Relaxed structures: TiSn2Se6

Biaxial strain was applied to TiSn2Se6 in the (001) plane. Positive strain is tensile. Indices refer to the conventional cell of the ordered crystal (C2/m). The atoms and the rest of the lattice relaxed, so that the only stress is the imposed one.

TiSn2Se6 (C2/m), relaxed in optB88-vdW (VASP):
{"group": "C2/m", "cell": {"a": 13.636, "b": 3.783, "c": 9.113, "beta": 103.27}, "sites": [["Se", "4i", 0.0184, 0.5, 0.2912], ["Se", "4i", 0.1343, 0, 0.0169], ["Se", "4i", 0.1858, 0, 0.6415], ["Sn", "4i", 0.167, 0, 0.3288], ["Ti", "2b", 0, 0.5, 0]]}

TiSn2Se6 (C2/m), -1% biaxial strain in the (001) plane, relaxed in r2SCAN+rVV10 (our DFT code):
{"group": "C2/m", "cell": {"a": 13.723, "b": 3.703, "c": 9.138, "beta": 105.5}, "sites": [["Se", "4i", 0.0207, 0.5, 0.2924], ["Se", "4i", 0.1346, 0, 0.0224], ["Se", "4i", 0.1895, 0, 0.6384], ["Sn", "4i", 0.1656, 0, 0.3295], ["Ti", "2b", 0, 0.5, 0]]}

TiSn2Se6 (C2/m), -1% biaxial strain in the (001) plane, relaxed in rVV10 (our DFT code):
{"group": "C2/m", "cell": {"a": 13.394, "b": 3.792, "c": 9.211, "beta": 102.03}, "sites": [["Se", "4i", 0.0155, 0.5, 0.2888], ["Se", "4i", 0.137, 0, 0.0166], ["Se", "4i", 0.1817, 0, 0.6403], ["Sn", "4i", 0.1678, 0, 0.3277], ["Ti", "2b", 0, 0.5, 0]]}

TiSn2Se6 (C2/m), -1% biaxial strain in the (001) plane, relaxed in optB88-vdW (VASP):
{"group": "C2/m", "cell": {"a": 13.51, "b": 3.743, "c": 9.18, "beta": 103.15}, "sites": [["Se", "4i", 0.0171, 0.5, 0.2887], ["Se", "4i", 0.1364, 0, 0.0182], ["Se", "4i", 0.1832, 0, 0.6391], ["Sn", "4i", 0.1679, 0, 0.3282], ["Ti", "2b", 0, 0.5, 0]]}

TiSn2Se6 (C2/m), -2% biaxial strain in the (001) plane, relaxed in r2SCAN+rVV10 (our DFT code):
{"group": "C2/m", "cell": {"a": 13.585, "b": 3.666, "c": 9.2, "beta": 105.37}, "sites": [["Se", "4i", 0.019, 0.5, 0.2902], ["Se", "4i", 0.1365, 0, 0.024], ["Se", "4i", 0.1875, 0, 0.6365], ["Sn", "4i", 0.1659, 0, 0.3294], ["Ti", "2b", 0, 0.5, 0]]}

TiSn2Se6 (C2/m), -2% biaxial strain in the (001) plane, relaxed in rVV10 (our DFT code):
{"group": "C2/m", "cell": {"a": 13.259, "b": 3.754, "c": 9.326, "beta": 102.3}, "sites": [["Se", "4i", 0.0145, 0.5, 0.2849], ["Se", "4i", 0.1393, 0, 0.0189], ["Se", "4i", 0.1785, 0, 0.6361], ["Sn", "4i", 0.1692, 0, 0.3266], ["Ti", "2b", 0, 0.5, 0]]}

TiSn2Se6 (C2/m), -2% biaxial strain in the (001) plane, relaxed in optB88-vdW (VASP):
{"group": "C2/m", "cell": {"a": 13.374, "b": 3.706, "c": 9.27, "beta": 103.23}, "sites": [["Se", "4i", 0.0157, 0.5, 0.2854], ["Se", "4i", 0.1385, 0, 0.0201], ["Se", "4i", 0.1804, 0, 0.6357], ["Sn", "4i", 0.1688, 0, 0.3276], ["Ti", "2b", 0, 0.5, 0]]}

TiSn2Se6 (C2/m), -3% biaxial strain in the (001) plane, relaxed in r2SCAN+rVV10 (our DFT code):
{"group": "C2/m", "cell": {"a": 13.447, "b": 3.628, "c": 9.307, "beta": 105.6}, "sites": [["Se", "4i", 0.0172, 0.5, 0.2863], ["Se", "4i", 0.1389, 0, 0.0269], ["Se", "4i", 0.1847, 0, 0.6327], ["Sn", "4i", 0.1665, 0, 0.3293], ["Ti", "2b", 0, 0.5, 0]]}

TiSn2Se6 (C2/m), -3% biaxial strain in the (001) plane, relaxed in rVV10 (our DFT code):
{"group": "C2/m", "cell": {"a": 13.125, "b": 3.716, "c": 9.52, "beta": 103.24}, "sites": [["Se", "4i", 0.0132, 0.5, 0.2784], ["Se", "4i", 0.1421, 0, 0.0234], ["Se", "4i", 0.1741, 0, 0.6289], ["Sn", "4i", 0.1712, 0, 0.3256], ["Ti", "2b", 0, 0.5, 0]]}

TiSn2Se6 (C2/m), -3% biaxial strain in the (001) plane, relaxed in optB88-vdW (VASP):
{"group": "C2/m", "cell": {"a": 13.238, "b": 3.668, "c": 9.427, "beta": 103.85}, "sites": [["Se", "4i", 0.0143, 0.5, 0.2801], ["Se", "4i", 0.1411, 0, 0.0239], ["Se", "4i", 0.1766, 0, 0.6298], ["Sn", "4i", 0.1703, 0, 0.3269], ["Ti", "2b", 0, 0.5, 0]]}

TiSn2Se6 (C2/m), -3% biaxial strain in the (001) plane, relaxed in LDA (CP2K):
{"group": "C2/m", "cell": {"a": 12.736, "b": 3.589, "c": 9.135, "beta": 102.54}, "sites": [["Se", "4i", 0.0119, 0.5, 0.2821], ["Se", "4i", 0.1436, 0, 0.0216], ["Se", "4i", 0.1755, 0, 0.632], ["Sn", "4i", 0.1696, 0, 0.3259], ["Ti", "2b", 0, 0.5, 0]]}

TiSn2Se6 (C2/m), -3% biaxial strain in the (001) plane, other dimensions held, relaxed in r2SCAN+rVV10 (our DFT code):
{"group": "C2/m", "cell": {"a": 13.446, "b": 3.628, "c": 9.064, "beta": 105.28}, "sites": [["Se", "4i", 0.0176, 0.5, 0.2923], ["Se", "4i", 0.1381, 0, 0.0219], ["Se", "4i", 0.1859, 0, 0.6382], ["Sn", "4i", 0.1661, 0, 0.3291], ["Ti", "2b", 0, 0.5, 0]]}

TiSn2Se6 (C2/m), -3% biaxial strain in the (001) plane, other dimensions held, relaxed in rVV10 (our DFT code):
{"group": "C2/m", "cell": {"a": 13.123, "b": 3.716, "c": 9.118, "beta": 101.68}, "sites": [["Se", "4i", 0.0137, 0.5, 0.2894], ["Se", "4i", 0.1404, 0, 0.0149], ["Se", "4i", 0.1776, 0, 0.6396], ["Sn", "4i", 0.1691, 0, 0.3262], ["Ti", "2b", 0, 0.5, 0]]}

TiSn2Se6 (C2/m), -3% biaxial strain in the (001) plane, other dimensions held, relaxed in optB88-vdW (VASP):
{"group": "C2/m", "cell": {"a": 13.237, "b": 3.668, "c": 9.102, "beta": 102.94}, "sites": [["Se", "4i", 0.0148, 0.5, 0.2887], ["Se", "4i", 0.1399, 0, 0.0167], ["Se", "4i", 0.1788, 0, 0.6381], ["Sn", "4i", 0.1691, 0, 0.3268], ["Ti", "2b", 0, 0.5, 0]]}
